Relaxed structures: CoAl4

In CoAl4, every Co atom was replaced by Mo or Ag. Each began in the structure of CoAl4, and the atoms and the lattice relaxed within its symmetry.

CoAl4 (I4/m), relaxed in r2SCAN (VASP):
{"group": "I4/m", "cell": {"a": 6.048, "c": 3.769}, "sites": [["Al", "8h", 0.1055, 0.2953, 0], ["Co", "2b", 0, 0, 0.5]]}

AgAl4 (I4/m), relaxed in r2SCAN (VASP):
{"group": "I4/m", "cell": {"a": 6.348, "c": 4.051}, "sites": [["Ag", "2b", 0, 0, 0.5], ["Al", "8h", 0.1035, 0.3032, 0]]}

AgAl4 (I4/m), relaxed in PBEsol (VASP):
{"group": "I4/m", "cell": {"a": 6.346, "c": 4.065}, "sites": [["Ag", "2b", 0, 0, 0.5], ["Al", "8h", 0.1041, 0.3023, 0]]}

MoAl4 (I4/m), held on the lattice of CoAl4, relaxed in r2SCAN (VASP):
{"group": "I4/m", "cell": {"a": 6.048, "c": 3.769}, "sites": [["Al", "8h", 0.1058, 0.3004, 0], ["Mo", "2b", 0, 0, 0.5]]}

MoAl4 (I4/m), held on the lattice of CoAl4, relaxed in PBEsol (VASP):
{"group": "I4/m", "cell": {"a": 6.067, "c": 3.774}, "sites": [["Al", "8h", 0.1067, 0.2998, 0], ["Mo", "2b", 0, 0, 0.5]]}
